Relaxed structures: K2PuCl6

Films of K2PuCl6 with (110) faces were cut to different thicknesses. Each has the bulk's composition, and bare surfaces. The in-plane lattice was held at the bulk's, and all atoms relaxed.

The (110) surface of K2PuCl6 (C2/m), 5.9 Å film, spin-polarized, relaxed in PBEsol:
9
Lattice="7.2533 -0.0004 0 -3.517 6.3456 0 0 0 16.5147" pbc="T T F"
Cl -1.475 2.747 6.806
Cl 2.084 3.756 6.817
Cl -0.548 6.335 6.833
K 7.171 0.032 7.431
Pu 0.015 4.265 8.257
K 3.629 2.152 9.084
Cl 0.577 2.196 9.681
Cl -2.054 4.774 9.697
Cl 1.505 5.784 9.709

The (110) surface of K2PuCl6 (C2/m), 11.7 Å film, spin-polarized, relaxed in PBEsol:
18
Lattice="7.2533 -0.0004 0 -3.517 6.3456 0 0 0 22.383" pbc="T T F"
Cl 5.68 2.758 6.923
Cl 2.067 3.733 6.932
Cl 2.944 0.051 6.953
K 7.124 0.046 7.532
Pu -0.031 4.281 8.294
K 3.585 2.171 9.561
Cl 0.477 2.244 9.788
Cl -2.037 4.825 9.815
Cl 1.458 5.728 9.825
Cl 2.104 0.722 12.559
Cl 5.599 1.625 12.568
Cl 3.085 4.207 12.595
K -0.023 4.279 12.822
Pu 3.593 2.169 14.089
K 7.209 0.058 14.851
Cl 4.134 0.053 15.43
Cl 1.495 2.717 15.451
Cl 5.135 3.692 15.46

The (110) surface of K2PuCl6 (C2/m), 17.6 Å film, spin-polarized, relaxed in PBEsol:
27
Lattice="7.2533 -0.0004 0 -3.517 6.3456 0 0 0 28.2514" pbc="T T F"
Cl 5.398 2.531 6.772
Cl 1.771 3.491 6.807
Cl -0.84 6.154 6.843
K 3.319 6.145 7.396
Pu -0.323 4.028 8.187
K 3.3 1.91 9.308
Cl 0.157 1.967 9.637
Cl -2.333 4.582 9.688
Cl 1.197 5.449 9.74
Cl 2.325 0.967 12.217
K 0.081 4.402 12.693
Cl 3.3 4.451 12.93
Cl 5.783 1.711 12.968
Pu 3.547 2.185 14.126
Cl 1.311 2.659 15.283
Cl 0.277 6.265 15.322
K 3.496 6.314 15.558
Cl 4.769 3.403 16.034
Cl 2.38 5.266 18.512
Cl -0.316 2.403 18.614
Cl -1.344 6.134 18.563
K 3.794 2.46 18.943
Pu 0.163 0.343 20.064
K 0.258 4.57 20.855
Cl 5.323 0.879 21.444
Cl 4.417 4.561 21.409
Cl 1.696 1.839 21.48
